Hexagonal CsBeSb from first principles

CsBeSb was derived from KBeSb (P-6m2) by replacing K by Cs.

How was it computed?
Structure relaxed by r2SCAN in the program VASP. Also run on that structure: the hybrid HSE06 (VASP).

Computing times, on virtual CPUs of a shared Intel Xeon server
Method | k-points | One run
r2SCAN (VASP) | 8×8×5 | not given
rSCAN (GPAW) | 8×8×5 | 56 s on 2 CPUs
HSEsol (VASP) | 4×4×3 | not given
HSE06 (VASP) | 4×4×3 | not given
One run is the wall time to compute the 3-atom cell from scratch, at fixed geometry with those k-points, plus any analysis of its bands, orbitals and charges, which differs between methods. Semilocal runs correct the energies, forces and stresses of HSE06 (VASP) for a coarse k-mesh, and a single run's time leaves them out.

Spin-orbit coupling is left out of the gap, though the crystal holds Sb. A mobility here is the drift mobility that phonons alone allow, with no impurities, defects or alloy disorder; a Hall mobility can be 0.6 to 2 times that. It is from the Boltzmann equation at the r2SCAN geometry, with bands fitted to a separate HSE06 run and spin–orbit coupling added. The phonons and couplings are PBEsol's, as the program for them takes no meta-GGA. The phonons are adjusted to match the speeds of sound and zone-centre vibrations of r2SCAN (VASP), and PBEsol's permittivity is lowered by a rule tuned to measured ones. In tests with r2SCAN the mobility was 0.7 to 1.2 times the highest measured one for the purest crystals (Si, Ge, GaAs and InP). Across 33 crystals this ratio was typically 1.3, as it was with PBEsol, and between 0.8 and 5 in four cases out of five. A change of under about 10% can be numerical. For electrons, two kinds of valley lie so close in energy that HSE06's usual error could change the mobility greatly. The HSE06 k-mesh is coarse, which can put its gap about 0.05 eV off. A review of the runs doubts the band gap from LDA (GPAW), as the result may owe much to the strain of another method's geometry.

Where are the atoms?
The crystal is hexagonal (P-6m2). Its primitive cell in extended XYZ format, in Å:
3
Lattice="4.257 0 0 -2.1285 3.6866 0 0 0 6.1748" pbc="T T T"
Be 0 2.458 3.087
Cs 0 0 0
Sb 2.128 1.229 3.087

What does the calculation predict?
Property | Method and value
Band gap (eV) | r2SCAN gives 0.95, HSE06 gives 1.28
Formation energy (eV/atom) | r2SCAN gives −0.320
Volume per atom (Å³) | r2SCAN gives 32.30
Electron mobility at 300 K (mean over directions), in cm²/(V s) | r2SCAN gives 56.1

In r2SCAN the gap is indirect; the valence edge is mainly Sb p and Be p; the conduction edge is mainly Be p and Cs d. Local-orbital LDA in the program GPAW disagrees on the band gap, giving 0.41 eV. AM05 in the program VASP disagrees on the formation energy, giving −0.140 eV/atom.

What is known of its stability?
At 0 K, r2SCAN finds no imaginary vibration at the zone centre.